Relaxed structures: HfTiN

Films of HfTiN were cut with (010), (100) or (110) faces. Each has the bulk's composition, and bare surfaces. Indices refer to the conventional cell of the ordered crystal (Pmn21). On the tetragonal axes of the simpler crystal in which Ti and Hf aren't told apart, (010) is of the type {100}, (100) is of the type {001} and (110) is of the type {101}. The in-plane lattice was held at the bulk's, and all atoms relaxed.

The (010) surface of HfTiN (Pmn21), 10.3 Å film, relaxed in PBEsol (VASP):
12
Lattice="5.0713 0 0 0 3.1178 0 0 0 22.6809" pbc="T T F"
Hf 3.705 0 6.73
N 2.503 1.559 7.41
Ti 1.34 0 8.285
Ti 3.886 1.559 9.191
N 0.003 0 9.932
Hf 1.24 1.559 10.908
Hf 3.776 0 11.772
N 2.539 1.559 12.749
Ti 1.351 0 13.49
Ti 3.876 1.559 14.396
N 5.038 0 15.271
Hf 1.17 1.559 15.951

The (100) surface of HfTiN (Pmn21), 9.4 Å film, relaxed in PBEsol (VASP):
18
Lattice="5.1425 0 0 0 5.0713 0 0 0 20.7945" pbc="T T F"
Hf 4.965 1.22 6.546
N 1.47 2.445 6.582
Ti 2.792 3.841 6.695
N 3.79 0.031 7.97
Hf 0.324 3.683 8.042
Ti 2.251 1.417 8.144
Hf 4.831 1.136 9.606
N 1.378 2.535 9.643
Ti 2.89 3.976 9.586
N 3.765 0 11.151
Ti 2.253 1.44 11.208
Hf 0.312 3.672 11.189
Ti 2.891 3.953 12.651
Hf 4.819 1.147 12.752
N 1.353 2.567 12.825
Ti 2.351 1.306 14.1
Hf 0.178 3.756 14.248
N 3.672 4.981 14.213

The (110) surface of HfTiN (Pmn21), 8.0 Å film, relaxed in PBEsol (VASP):
18
Lattice="5.0713 0 0 0 6.0139 0 0 0 19.9795" pbc="T T F"
Hf 0.993 0.804 6.702
Ti 1.591 3.822 6.903
N 5.055 2.683 7.239
N 2.575 5.567 7.306
Hf 3.464 1.446 8.059
Ti 4.172 4.486 8.06
Hf 0.928 2.508 9.292
Ti 1.536 5.544 9.254
N 2.507 1.236 10.027
N 5.043 4.42 9.952
Ti 4.071 0.112 10.726
Hf 3.463 3.148 10.687
Ti 1.637 1.17 11.919
Hf 0.929 4.21 11.92
N 0.039 0.09 12.674
N 2.52 2.973 12.74
Ti 4.126 1.834 13.076
Hf 3.528 4.852 13.277
